Relaxed structures: In4Ga3As2Sb5

One point defect at a time was put into In4Ga3As2Sb5: Ga-on-As antisite (next to 1 Ga and 5 In); In vacancy (site 2 of 4). The perfect cell has 28 atoms. Its lattice was held, and the atoms relaxed.

A neutral Ga-on-As antisite (next to 1 Ga and 5 In) in In4Ga3As2Sb5 (P1), 28-atom cell, relaxed in PBEsol:
28
Lattice="0.0021 -8.0236 -0.0006 -8.8216 -2.0036 0.066 -5.0364 2.0065 -9.526" pbc="T T T"
Sb -7.744 -5.994 -9.16
Ga -4.907 -6.044 -9.231
Sb -7.727 -1.991 -9.214
Ga -4.884 -2.035 -9.175
In -10.526 -6.01 -8.151
In -10.54 -2.01 -8.149
Sb -4.493 -4.064 -7.232
Sb -4.554 -0.031 -7.229
In -7.432 -4.032 -6.931
In -7.516 0.081 -6.92
Sb -10.307 -8.049 -5.929
Sb -10.223 -3.997 -5.946
Ga -4.306 -6.025 -5.11
Ga -6.828 -1.99 -5.051
Ga -4.084 -1.99 -5.144
As -6.925 -6.021 -4.886
In -9.642 -6.036 -3.844
In -9.655 -2.007 -3.793
As -3.717 -3.988 -3.441
As -3.698 0.034 -3.397
In -6.503 -8.03 -2.993
In -6.518 -4.003 -2.991
Ga -3.338 -5.988 -1.678
Ga -3.371 -2.007 -1.693
Sb -9.277 -8.003 -1.613
Sb -9.327 -4.048 -1.625
Sb -6.073 -6.011 -0.776
Sb -6.081 -2.002 -0.74

A neutral Ga-on-As antisite (next to 1 Ga and 5 In) in In4Ga3As2Sb5 (P1), 28-atom cell, relaxed in r2SCAN:
28
Lattice="-0.0001 -8.1039 0.0003 -8.9355 -2.0261 0.0303 -5.1397 2.0262 -9.583" pbc="T T T"
Ga -5.055 -6.114 -9.374
Ga -5.047 -2.064 -9.298
Sb -7.896 -2.012 -9.223
Sb -7.9 -6.037 -9.109
In -10.718 -6.064 -8.236
In -10.739 -2.041 -8.211
Sb -4.59 -4.137 -7.372
Sb -4.678 -0.062 -7.332
In -7.503 -4.064 -6.918
In -7.617 0.099 -6.909
Sb -10.417 -8.142 -5.998
Sb -10.33 -4.039 -6.023
Ga -4.392 -6.081 -5.181
Ga -4.016 -2.011 -5.166
Ga -6.675 -1.994 -5.142
As -7.001 -6.065 -4.87
In -9.796 -6.102 -3.94
In -10.029 -2.02 -3.868
As -3.783 -4.034 -3.46
As -3.864 0.042 -3.373
In -6.643 -8.107 -2.983
In -6.573 -4.048 -2.979
Sb -9.419 -8.109 -1.763
Sb -9.452 -4.045 -1.804
Ga -3.395 -2.058 -1.673
Ga -3.39 -6.038 -1.645
Sb -6.182 -6.071 -0.771
Sb -6.159 -2.037 -0.727

A neutral In vacancy (site 2 of 4) in In4Ga3As2Sb5 (P1), 28-atom cell, relaxed in PBEsol:
27
Lattice="0.0021 -8.0236 -0.0006 -8.8216 -2.0036 0.066 -5.0364 2.0065 -9.526" pbc="T T T"
Ga -5.113 -5.944 -9.238
Sb -7.96 -5.935 -8.885
Sb -6.175 -1.857 -8.912
In -9.308 -2.34 -8.716
In -10.829 -5.803 -8.182
Sb -4.169 0.132 -7.362
Sb -4.75 -3.934 -7.14
In -7.563 -0.002 -6.67
In -7.64 -4.096 -6.513
Sb -10.66 -8.098 -6.218
Sb -10.567 -3.706 -6.04
Ga -4.477 -5.807 -4.955
Ga -4.433 -2.009 -4.982
As -7.099 -6.081 -4.612
As -7.026 -1.903 -4.566
In -9.95 -5.969 -3.968
In -9.819 -1.794 -3.848
As -3.893 0.163 -3.355
As -3.868 -3.961 -3.117
In -6.659 -4.047 -2.741
Sb -6.563 -8.027 -2.636
Sb -9.586 -3.932 -1.598
Ga -3.535 -1.738 -1.634
Sb -9.447 -7.912 -1.499
Ga -3.441 -6.049 -1.513
Sb -6.04 -2.133 -0.467
Ga -6.943 -5.49 -0.074
